Relaxed structures: Au12Ag3Ga

One point defect at a time was put into Au12Ag3Ga: Au-on-Ag antisite (site 1 of 2); Au vacancy (site 3 of 5); Au vacancy (site 5 of 5). The perfect cell has 32 atoms. Its lattice was held, and the atoms relaxed.

Au12Ag3Ga (P4/mmm), relaxed in r2SCAN:
{"group": "P4/mmm", "cell": {"a": 4.139, "c": 16.214}, "sites": [["Ag", "1a", 0, 0, 0], ["Ag", "2g", 0, 0, 0.2504], ["Au", "1c", 0.5, 0.5, 0], ["Au", "1d", 0.5, 0.5, 0.5], ["Au", "2h", 0.5, 0.5, 0.2511], ["Au", "4i", 0, 0.5, 0.1254], ["Au", "4i", 0, 0.5, 0.3777], ["Ga", "1b", 0, 0, 0.5]]}

Au12Ag3Ga (P4/mmm), relaxed in PBEsol:
{"group": "P4/mmm", "cell": {"a": 4.087, "c": 16.129}, "sites": [["Ag", "1a", 0, 0, 0], ["Ag", "2g", 0, 0, 0.25], ["Au", "1c", 0.5, 0.5, 0], ["Au", "1d", 0.5, 0.5, 0.5], ["Au", "2h", 0.5, 0.5, 0.2508], ["Au", "4i", 0, 0.5, 0.1252], ["Au", "4i", 0, 0.5, 0.3771], ["Ga", "1b", 0, 0, 0.5]]}

A neutral Au-on-Ag antisite (site 1 of 2) in Au12Ag3Ga (P4/mmm), 32-atom cell, relaxed in r2SCAN:
{"group": "I4/mmm", "cell": {"a": 5.853, "c": 32.427}, "sites": [["Ag", "2b", 0, 0, 0.5], ["Ag", "4e", 0, 0, 0.1254], ["Ag", "4e", 0, 0, 0.375], ["Au", "2a", 0, 0, 0], ["Au", "4c", 0, 0.5, 0], ["Au", "4d", 0, 0.5, 0.25], ["Au", "8g", 0, 0.5, 0.1257], ["Au", "16m", 0.2497, 0.2497, 0.4371], ["Au", "16m", 0.2498, 0.2498, 0.3111], ["Ga", "4e", 0, 0, 0.25]]}

A neutral Au-on-Ag antisite (site 1 of 2) in Au12Ag3Ga (P4/mmm), 32-atom cell, relaxed in PBEsol:
{"group": "I4/mmm", "cell": {"a": 5.78, "c": 32.259}, "sites": [["Ag", "2b", 0, 0, 0.5], ["Ag", "4e", 0, 0, 0.1252], ["Ag", "4e", 0, 0, 0.3751], ["Au", "2a", 0, 0, 0], ["Au", "4c", 0, 0.5, 0], ["Au", "4d", 0, 0.5, 0.25], ["Au", "8g", 0, 0.5, 0.1256], ["Au", "16m", 0.2496, 0.2496, 0.4372], ["Au", "16m", 0.2499, 0.2499, 0.3114], ["Ga", "4e", 0, 0, 0.25]]}

A neutral Au vacancy (site 3 of 5) in Au12Ag3Ga (P4/mmm), 32-atom cell, relaxed in r2SCAN:
{"group": "I4mm", "cell": {"a": 5.853, "c": 32.427}, "sites": [["Ag", "4b", 0, 0.5, 0.0013], ["Ag", "4b", 0, 0.5, 0.1253], ["Ag", "4b", 0, 0.5, 0.375], ["Au", "2a", 0, 0, 0.0014], ["Au", "2a", 0, 0, 0.2489], ["Au", "2a", 0, 0, 0.3746], ["Au", "2a", 0, 0, 0.4997], ["Au", "2a", 0, 0, 0.6255], ["Au", "2a", 0, 0, 0.7506], ["Au", "2a", 0, 0, 0.8741], ["Au", "8c", 0.247, 0.247, 0.0641], ["Au", "8c", 0.2479, 0.2479, 0.1875], ["Au", "8c", 0.249, 0.249, 0.311], ["Au", "8c", 0.2491, 0.2491, 0.9377], ["Ga", "4b", 0, 0.5, 0.2479]]}

A neutral Au vacancy (site 3 of 5) in Au12Ag3Ga (P4/mmm), 32-atom cell, relaxed in PBEsol:
{"group": "I4mm", "cell": {"a": 5.78, "c": 32.259}, "sites": [["Ag", "4b", 0, 0.5, 0.0013], ["Ag", "4b", 0, 0.5, 0.125], ["Ag", "4b", 0, 0.5, 0.3752], ["Au", "2a", 0, 0, 0.0012], ["Au", "2a", 0, 0, 0.249], ["Au", "2a", 0, 0, 0.3747], ["Au", "2a", 0, 0, 0.4999], ["Au", "2a", 0, 0, 0.6253], ["Au", "2a", 0, 0, 0.7504], ["Au", "2a", 0, 0, 0.8743], ["Au", "8c", 0.2472, 0.2472, 0.0639], ["Au", "8c", 0.2478, 0.2478, 0.1872], ["Au", "8c", 0.2492, 0.2492, 0.3112], ["Au", "8c", 0.2494, 0.2494, 0.9378], ["Ga", "4b", 0, 0.5, 0.2481]]}

A neutral Au vacancy (site 5 of 5) in Au12Ag3Ga (P4/mmm), 32-atom cell, relaxed in r2SCAN:
31
Lattice="-4.1387 4.1387 0 -4.1387 -4.1387 0 4.1387 0 16.2137" pbc="T T T"
Au -6.198 -2.069 0.028
Au -2.079 -2.069 0.028
Ag -4.139 -0.001 0.031
Ag 0 0.001 0.031
Au -4.139 2.069 2.042
Au -4.139 -2.069 2.091
Au -6.208 0 2.11
Au -2.069 0 2.11
Au -2.058 -2.069 4.145
Ag -4.139 -0.034 4.147
Ag 0 0.034 4.147
Au -2.08 2.069 4.145
Au -6.208 0 6.103
Au -2.069 0 6.103
Au -4.139 2.069 6.303
Au -2.518 -2.069 7.952
Ga 0 -0.052 8.039
Ga -4.139 0.052 8.039
Au -1.621 2.069 7.952
Au 0 -2.069 9.858
Au -2.069 0 9.984
Au 2.069 0 9.984
Au 0 2.069 10.261
Au -2.055 -2.069 12.131
Ag 0 -0.059 12.119
Ag -4.139 0.059 12.119
Au -2.084 2.069 12.131
Au 0 -2.069 14.183
Au -2.069 0 14.19
Au 2.069 0 14.19
Au 0 2.069 14.18

A neutral Au vacancy (site 5 of 5) in Au12Ag3Ga (P4/mmm), 32-atom cell, relaxed in PBEsol:
31
Lattice="-4.0869 4.0869 0 -4.0869 -4.0869 0 4.0869 0 16.1294" pbc="T T T"
Au -6.123 -2.043 0.024
Au -2.051 -2.043 0.024
Ag -4.087 -0.001 0.028
Ag 0 0.001 0.028
Au -4.087 2.043 2.032
Au -4.087 -2.043 2.074
Au -6.13 0 2.087
Au -2.043 0 2.087
Au -2.029 -2.043 4.113
Ag -4.087 -0.041 4.112
Ag 0 0.041 4.112
Au -2.058 2.043 4.113
Au -6.13 0 6.069
Au -2.043 0 6.069
Au -4.087 2.043 6.209
Au -2.343 -2.043 7.959
Ga -4.087 0.008 7.978
Ga 0 -0.008 7.978
Au -1.744 2.043 7.959
Au 0 -2.043 9.858
Au -2.043 0 9.974
Au 2.043 0 9.974
Au 0 2.043 10.152
Au -2.029 -2.043 12.064
Ag -4.087 0.038 12.07
Ag 0 -0.038 12.07
Au -2.058 2.043 12.064
Au 0 -2.043 14.113
Au -2.043 0 14.115
Au 2.043 0 14.115
Au 0 2.043 14.105
